Relaxed structures: SrMgAu2Ga2

In SrMgAu2Ga2, every Ga atom was replaced by Al, Si, In or Sn. Each began in the structure of SrMgAu2Ga2, and the atoms and the lattice relaxed within its symmetry.

SrMgAu2Ga2 (P-3m1), relaxed in rev-vdW-DF2 (VASP):
{"group": "P-3m1", "cell": {"a": 4.48, "c": 7.382}, "sites": [["Au", "2d", "1/3", "2/3", 0.3132], ["Ga", "2d", "1/3", "2/3", 0.706], ["Mg", "1b", 0, 0, 0.5], ["Sr", "1a", 0, 0, 0]]}

SrMgAu2Ga2 (P-3m1), relaxed in optPBE-vdW (VASP):
{"group": "P-3m1", "cell": {"a": 4.527, "c": 7.458}, "sites": [["Au", "2d", "1/3", "2/3", 0.3129], ["Ga", "2d", "1/3", "2/3", 0.707], ["Mg", "1b", 0, 0, 0.5], ["Sr", "1a", 0, 0, 0]]}

SrMgAu2Ga2 (P-3m1), relaxed in r2SCAN+SOC (our DFT code):
{"group": "P-3m1", "cell": {"a": 4.444, "c": 7.472}, "sites": [["Au", "2d", "1/3", "2/3", 0.3124], ["Ga", "2d", "1/3", "2/3", 0.6984], ["Mg", "1b", 0, 0, 0.5], ["Sr", "1a", 0, 0, 0]]}

SrMgAu2Ga2 (P-3m1), relaxed in HSEsol+SOC (our DFT code):
{"group": "P-3m1", "cell": {"a": 4.435, "c": 7.349}, "sites": [["Au", "2d", "1/3", "2/3", 0.3126], ["Ga", "2d", "1/3", "2/3", 0.6979], ["Mg", "1b", 0, 0, 0.5], ["Sr", "1a", 0, 0, 0]]}

SrMgAu2Ga2 (P-3m1), relaxed in HSE06 (our DFT code):
{"group": "P-3m1", "cell": {"a": 4.496, "c": 7.43}, "sites": [["Au", "2d", "1/3", "2/3", 0.314], ["Ga", "2d", "1/3", "2/3", 0.6982], ["Mg", "1b", 0, 0, 0.5], ["Sr", "1a", 0, 0, 0]]}

SrMgAu2Ga2 (P-3m1), relaxed in vdW-DF-cx (SIESTA):
{"group": "P-3m1", "cell": {"a": 4.501, "c": 7.321}, "sites": [["Au", "2d", "1/3", "2/3", 0.3137], ["Ga", "2d", "1/3", "2/3", 0.7083], ["Mg", "1b", 0, 0, 0.5], ["Sr", "1a", 0, 0, 0]]}

SrMgAu2Al2 (P-3m1), relaxed in PBEsol (our DFT code):
{"group": "P-3m1", "cell": {"a": 4.449, "c": 7.449}, "sites": [["Al", "2d", "1/3", "2/3", 0.6873], ["Au", "2d", "1/3", "2/3", 0.3098], ["Mg", "1b", 0, 0, 0.5], ["Sr", "1a", 0, 0, 0]]}

SrMgAu2Al2 (P-3m1), relaxed in optPBE-vdW (VASP):
{"group": "P-3m1", "cell": {"a": 4.498, "c": 7.579}, "sites": [["Al", "2d", "1/3", "2/3", 0.6902], ["Au", "2d", "1/3", "2/3", 0.3087], ["Mg", "1b", 0, 0, 0.5], ["Sr", "1a", 0, 0, 0]]}

SrMgAu2Al2 (P-3m1), relaxed in r2SCAN+SOC (our DFT code):
{"group": "P-3m1", "cell": {"a": 4.453, "c": 7.527}, "sites": [["Al", "2d", "1/3", "2/3", 0.6821], ["Au", "2d", "1/3", "2/3", 0.3108], ["Mg", "1b", 0, 0, 0.5], ["Sr", "1a", 0, 0, 0]]}

SrMgAu2Al2 (P-3m1), relaxed in HSEsol+SOC (our DFT code):
{"group": "P-3m1", "cell": {"a": 4.442, "c": 7.422}, "sites": [["Al", "2d", "1/3", "2/3", 0.6842], ["Au", "2d", "1/3", "2/3", 0.3113], ["Mg", "1b", 0, 0, 0.5], ["Sr", "1a", 0, 0, 0]]}

SrMgAu2Al2 (P-3m1), relaxed in HSE06 (our DFT code):
{"group": "P-3m1", "cell": {"a": 4.49, "c": 7.506}, "sites": [["Al", "2d", "1/3", "2/3", 0.6836], ["Au", "2d", "1/3", "2/3", 0.3125], ["Mg", "1b", 0, 0, 0.5], ["Sr", "1a", 0, 0, 0]]}

SrMgAu2Si2 (P-3m1), relaxed in optPBE-vdW (VASP):
{"group": "P-3m1", "cell": {"a": 4.384, "c": 7.515}, "sites": [["Au", "2d", "1/3", "2/3", 0.3131], ["Mg", "1b", 0, 0, 0.5], ["Si", "2d", "1/3", "2/3", 0.7181], ["Sr", "1a", 0, 0, 0]]}

SrMgAu2Si2 (P-3m1), relaxed in HSEsol+SOC (our DFT code):
{"group": "P-3m1", "cell": {"a": 4.31, "c": 7.318}, "sites": [["Au", "2d", "1/3", "2/3", 0.3156], ["Mg", "1b", 0, 0, 0.5], ["Si", "2d", "1/3", "2/3", 0.7094], ["Sr", "1a", 0, 0, 0]]}

SrMgAu2In2 (P-3m1), relaxed in PBEsol (our DFT code):
{"group": "P-3m1", "cell": {"a": 4.699, "c": 7.406}, "sites": [["Au", "2d", "1/3", "2/3", 0.3058], ["In", "2d", "1/3", "2/3", 0.707], ["Mg", "1b", 0, 0, 0.5], ["Sr", "1a", 0, 0, 0]]}

SrMgAu2In2 (P-3m1), relaxed in optPBE-vdW (VASP):
{"group": "P-3m1", "cell": {"a": 4.791, "c": 7.518}, "sites": [["Au", "2d", "1/3", "2/3", 0.305], ["In", "2d", "1/3", "2/3", 0.7113], ["Mg", "1b", 0, 0, 0.5], ["Sr", "1a", 0, 0, 0]]}

SrMgAu2In2 (P-3m1), relaxed in r2SCAN+SOC (our DFT code):
{"group": "P-3m1", "cell": {"a": 4.705, "c": 7.542}, "sites": [["Au", "2d", "1/3", "2/3", 0.3068], ["In", "2d", "1/3", "2/3", 0.7019], ["Mg", "1b", 0, 0, 0.5], ["Sr", "1a", 0, 0, 0]]}

SrMgAu2In2 (P-3m1), relaxed in HSEsol+SOC (our DFT code):
{"group": "P-3m1", "cell": {"a": 4.68, "c": 7.43}, "sites": [["Au", "2d", "1/3", "2/3", 0.3067], ["In", "2d", "1/3", "2/3", 0.7014], ["Mg", "1b", 0, 0, 0.5], ["Sr", "1a", 0, 0, 0]]}

SrMgAu2In2 (P-3m1), relaxed in HSE06 (our DFT code):
{"group": "P-3m1", "cell": {"a": 4.742, "c": 7.543}, "sites": [["Au", "2d", "1/3", "2/3", 0.3077], ["In", "2d", "1/3", "2/3", 0.7014], ["Mg", "1b", 0, 0, 0.5], ["Sr", "1a", 0, 0, 0]]}

SrMgAu2Sn2 (P-3m1), relaxed in PBEsol (our DFT code):
{"group": "P-3m1", "cell": {"a": 4.662, "c": 7.468}, "sites": [["Au", "2d", "1/3", "2/3", 0.3199], ["Mg", "1b", 0, 0, 0.5], ["Sn", "2d", "1/3", "2/3", 0.7266], ["Sr", "1a", 0, 0, 0]]}

SrMgAu2Sn2 (P-3m1), relaxed in rev-vdW-DF2 (VASP):
{"group": "P-3m1", "cell": {"a": 4.695, "c": 7.529}, "sites": [["Au", "2d", "1/3", "2/3", 0.322], ["Mg", "1b", 0, 0, 0.5], ["Sn", "2d", "1/3", "2/3", 0.7304], ["Sr", "1a", 0, 0, 0]]}

SrMgAu2Sn2 (P-3m1), relaxed in optPBE-vdW (VASP):
{"group": "P-3m1", "cell": {"a": 4.738, "c": 7.654}, "sites": [["Au", "2d", "1/3", "2/3", 0.323], ["Mg", "1b", 0, 0, 0.5], ["Sn", "2d", "1/3", "2/3", 0.7313], ["Sr", "1a", 0, 0, 0]]}

SrMgAu2Sn2 (P-3m1), relaxed in r2SCAN+SOC (our DFT code):
{"group": "P-3m1", "cell": {"a": 4.673, "c": 7.59}, "sites": [["Au", "2d", "1/3", "2/3", 0.3195], ["Mg", "1b", 0, 0, 0.5], ["Sn", "2d", "1/3", "2/3", 0.7211], ["Sr", "1a", 0, 0, 0]]}

SrMgAu2Sn2 (P-3m1), relaxed in HSEsol+SOC (our DFT code):
{"group": "P-3m1", "cell": {"a": 4.637, "c": 7.466}, "sites": [["Au", "2d", "1/3", "2/3", 0.3199], ["Mg", "1b", 0, 0, 0.5], ["Sn", "2d", "1/3", "2/3", 0.7221], ["Sr", "1a", 0, 0, 0]]}

SrMgAu2Sn2 (P-3m1), relaxed in HSE06 (our DFT code):
{"group": "P-3m1", "cell": {"a": 4.69, "c": 7.592}, "sites": [["Au", "2d", "1/3", "2/3", 0.3208], ["Mg", "1b", 0, 0, 0.5], ["Sn", "2d", "1/3", "2/3", 0.7229], ["Sr", "1a", 0, 0, 0]]}

SrMgAu2Sn2 (P-3m1), relaxed in vdW-DF-cx (SIESTA):
{"group": "P-3m1", "cell": {"a": 4.713, "c": 7.438}, "sites": [["Au", "2d", "1/3", "2/3", 0.3224], ["Mg", "1b", 0, 0, 0.5], ["Sn", "2d", "1/3", "2/3", 0.7325], ["Sr", "1a", 0, 0, 0]]}

SrMgAu2Sn2 (P-3m1), held on the lattice of SrMgAu2Ga2, relaxed in r2SCAN (our DFT code):
{"group": "P-3m1", "cell": {"a": 4.454, "c": 7.484}, "sites": [["Au", "2d", "1/3", "2/3", 0.3316], ["Mg", "1b", 0, 0, 0.5], ["Sn", "2d", "1/3", "2/3", 0.7382], ["Sr", "1a", 0, 0, 0]]}

SrMgAu2Sn2 (P-3m1), held on the lattice of SrMgAu2Ga2, relaxed in PBEsol (our DFT code):
{"group": "P-3m1", "cell": {"a": 4.444, "c": 7.362}, "sites": [["Au", "2d", "1/3", "2/3", 0.3319], ["Mg", "1b", 0, 0, 0.5], ["Sn", "2d", "1/3", "2/3", 0.7421], ["Sr", "1a", 0, 0, 0]]}

SrMgAu2Sn2 (P-3m1), held on the lattice of SrMgAu2Ga2, relaxed in optPBE-vdW (VASP):
{"group": "P-3m1", "cell": {"a": 4.527, "c": 7.459}, "sites": [["Au", "2d", "1/3", "2/3", 0.3325], ["Mg", "1b", 0, 0, 0.5], ["Sn", "2d", "1/3", "2/3", 0.7442], ["Sr", "1a", 0, 0, 0]]}

SrMgAu2Sn2 (P-3m1), held on the lattice of SrMgAu2Ga2, relaxed in r2SCAN+SOC (our DFT code):
{"group": "P-3m1", "cell": {"a": 4.444, "c": 7.471}, "sites": [["Au", "2d", "1/3", "2/3", 0.3298], ["Mg", "1b", 0, 0, 0.5], ["Sn", "2d", "1/3", "2/3", 0.7366], ["Sr", "1a", 0, 0, 0]]}

SrMgAu2Sn2 (P-3m1), held on the lattice of SrMgAu2Ga2, relaxed in HSEsol+SOC (our DFT code):
{"group": "P-3m1", "cell": {"a": 4.434, "c": 7.349}, "sites": [["Au", "2d", "1/3", "2/3", 0.3259], ["Mg", "1b", 0, 0, 0.5], ["Sn", "2d", "1/3", "2/3", 0.7343], ["Sr", "1a", 0, 0, 0]]}

SrMgAu2Sn2 (P-3m1), held on the lattice of SrMgAu2Ga2, relaxed in HSE06 (our DFT code):
{"group": "P-3m1", "cell": {"a": 4.497, "c": 7.431}, "sites": [["Au", "2d", "1/3", "2/3", 0.3257], ["Mg", "1b", 0, 0, 0.5], ["Sn", "2d", "1/3", "2/3", 0.7344], ["Sr", "1a", 0, 0, 0]]}
